Relaxed structures: RuGe

Films of RuGe with (110) faces were cut to different thicknesses. Each has the bulk's composition, and bare surfaces. The in-plane lattice was held at the bulk's, and all atoms relaxed.

The (110) surface of RuGe (Pm-3m), 6.4 Å film, relaxed in PBEsol (Quantum ESPRESSO):
6
Lattice="2.997 0 0 0 4.2383 0 0 0 17.2415" pbc="T T F"
Ge 1.498 0 6.416
Ru 0 2.119 6.637
Ru 0 0 8.621
Ge 1.498 2.119 8.621
Ru 0 2.119 10.604
Ge 1.498 0 10.825

The (110) surface of RuGe (Pm-3m), 8.5 Å film, relaxed in PBEsol (Quantum ESPRESSO):
8
Lattice="2.997 0 0 0 4.2383 0 0 0 19.3623" pbc="T T F"
Ge 1.498 0 6.404
Ru 0 2.119 6.611
Ge 1.498 2.119 8.607
Ru 0 0 8.664
Ru 0 2.119 10.698
Ge 1.498 0 10.755
Ru 0 0 12.751
Ge 1.498 2.119 12.958

The (110) surface of RuGe (Pm-3m), 10.6 Å film, relaxed in PBEsol (Quantum ESPRESSO):
10
Lattice="2.997 0 0 0 4.2383 0 0 0 21.483" pbc="T T F"
Ge 1.498 0 6.389
Ru 0 2.119 6.623
Ge 1.498 2.119 8.609
Ru 0 0 8.665
Ge 1.498 0 10.742
Ru 0 2.119 10.742
Ru 0 0 12.818
Ge 1.498 2.119 12.874
Ru 0 2.119 14.86
Ge 1.498 0 15.094

The (110) surface of RuGe (Pm-3m), 12.7 Å film, relaxed in PBEsol (Quantum ESPRESSO):
12
Lattice="2.997 0 0 0 4.2383 0 0 0 23.6038" pbc="T T F"
Ge 1.498 0 6.377
Ru 0 2.119 6.626
Ge 1.498 2.119 8.604
Ru 0 0 8.671
Ge 1.498 0 10.738
Ru 0 2.119 10.746
Ru 0 0 12.858
Ge 1.498 2.119 12.866
Ru 0 2.119 14.933
Ge 1.498 0 14.999
Ru 0 0 16.978
Ge 1.498 2.119 17.226
